Relaxed structures: TiWNi2Si2

In TiWNi2Si2, every Ni atom was replaced by Pd or Pt. Each began in the structure of TiWNi2Si2, and the atoms and the lattice relaxed within its symmetry.

TiWPd2Si2 (P21/m), relaxed in PBEsol (VASP):
{"group": "P2_1/m", "cell": {"a": 6.309, "b": 3.71, "c": 7.344, "beta": 90.95}, "sites": [["Pd", "2e", 0.1497, 0.25, 0.56], ["Pd", "2e", 0.356, 0.75, 0.0659], ["Si", "2e", 0.2326, 0.75, 0.3687], ["Si", "2e", 0.2619, 0.25, 0.8676], ["Ti", "2e", 0.4698, 0.75, 0.6715], ["W", "2e", 0.0256, 0.25, 0.1489]]}

TiWPt2Si2 (P21/m), relaxed in PBEsol (VASP):
{"group": "P2_1/m", "cell": {"a": 6.223, "b": 3.85, "c": 7.236, "beta": 90.35}, "sites": [["Pt", "2e", 0.1524, 0.25, 0.5657], ["Pt", "2e", 0.3525, 0.75, 0.0667], ["Si", "2e", 0.2367, 0.75, 0.3754], ["Si", "2e", 0.2552, 0.25, 0.8795], ["Ti", "2e", 0.4707, 0.75, 0.6752], ["W", "2e", 0.0281, 0.25, 0.162]]}

TiWPd2Si2 (P21/m), held on the lattice of TiWNi2Si2, relaxed in r2SCAN (VASP):
{"group": "P2_1/m", "cell": {"a": 6.088, "b": 3.621, "c": 6.931, "beta": 91.2}, "sites": [["Pd", "2e", 0.15, 0.25, 0.5591], ["Pd", "2e", 0.3572, 0.75, 0.0628], ["Si", "2e", 0.2385, 0.75, 0.3707], ["Si", "2e", 0.2571, 0.25, 0.8729], ["Ti", "2e", 0.4709, 0.75, 0.6734], ["W", "2e", 0.0283, 0.25, 0.1631]]}

TiWPd2Si2 (P21/m), held on the lattice of TiWNi2Si2, relaxed in PBEsol (VASP):
{"group": "P2_1/m", "cell": {"a": 6.055, "b": 3.619, "c": 6.908, "beta": 91.18}, "sites": [["Pd", "2e", 0.1495, 0.25, 0.5587], ["Pd", "2e", 0.3562, 0.75, 0.0621], ["Si", "2e", 0.2404, 0.75, 0.3715], ["Si", "2e", 0.2577, 0.25, 0.8724], ["Ti", "2e", 0.4713, 0.75, 0.6742], ["W", "2e", 0.0288, 0.25, 0.1643]]}
